Tetragonal ScRuNiSi2 from first principles

The starting structure is a calculated one from the Alexandria database (agm005018192).

How was it computed?
Structure relaxed by r2SCAN in our DFT code. Also run on that structure: the hybrid HSE06 (our DFT code). Relaxed separately: PBEsol (our DFT code) and the machine-learned potential SevenNet-0.

Computing times, on virtual CPUs of a shared AMD EPYC server
Method | k-points | One run
r2SCAN (our DFT code) | 10×10×10 | 54 s on 1 CPU
r2SCAN (VASP) | 10×10×10 | not given
PBEsol (our DFT code) | 10×10×10 | 44 s on 1 CPU
r2SCAN (our DFT code, second run) | 10×10×10 | 31 s on 1 CPU
HSE06 (our DFT code) | 10×10×10 | 46 s on 8 CPUs
HSE12s (our DFT code) | 10×10×10 | 43 s on 8 CPUs
SevenNet-0 | n/a | under 1 s on 1 CPU
One run is the wall time to compute the 5-atom cell from scratch, at fixed geometry with those k-points, plus any analysis of its bands, orbitals and charges, which differs between methods.

The properties listed below are for a state with no moment on Ni. HSE06 tends to make a metal's bands too wide and its moments too large, so a GGA is often nearer to measurement. The density of states is a broadened average over interpolated bands, and can be 20% or more from the value at the Fermi level itself.

Where are the atoms?
data_ScRuNiSi2
_symmetry_space_group_name_H-M 'I-4m2'
_symmetry_Int_Tables_number 119
_cell_length_a 3.859
_cell_length_b 3.859
_cell_length_c 9.81
_cell_angle_alpha 90
_cell_angle_beta 90
_cell_angle_gamma 90
loop_
_atom_site_label
_atom_site_fract_x
_atom_site_fract_y
_atom_site_fract_z
Si1 0 0 0.3799
Sc1 0 0 0
Ni1 0.5 0 0.25
Ru1 0 0.5 0.25

What does the calculation predict?
Property | r2SCAN | HSE06 | PBEsol | SevenNet-0
Formation energy (eV/atom) | −0.839 | n/a | −0.840 | −0.845
Volume per atom (Å³) | 14.61 | n/a | 14.42 | 14.96
Bulk modulus (GPa) | n/a | n/a | 171 | 149
Density of states at E_F (states/eV per atom) | 0.43 | 0.32 | 0.47 | n/a
Shear modulus (GPa) | n/a | n/a | 84 | 36
Debye temperature from elasticity (K) | n/a | n/a | 510 | 339
Highest phonon at Γ (cm⁻¹) | n/a | n/a | 504 | 466

It has no band gap in r2SCAN. It has none in HSE06 or HSE12s either.

What is known of its stability?
At 0 K, PBEsol finds no imaginary vibration at the zone centre.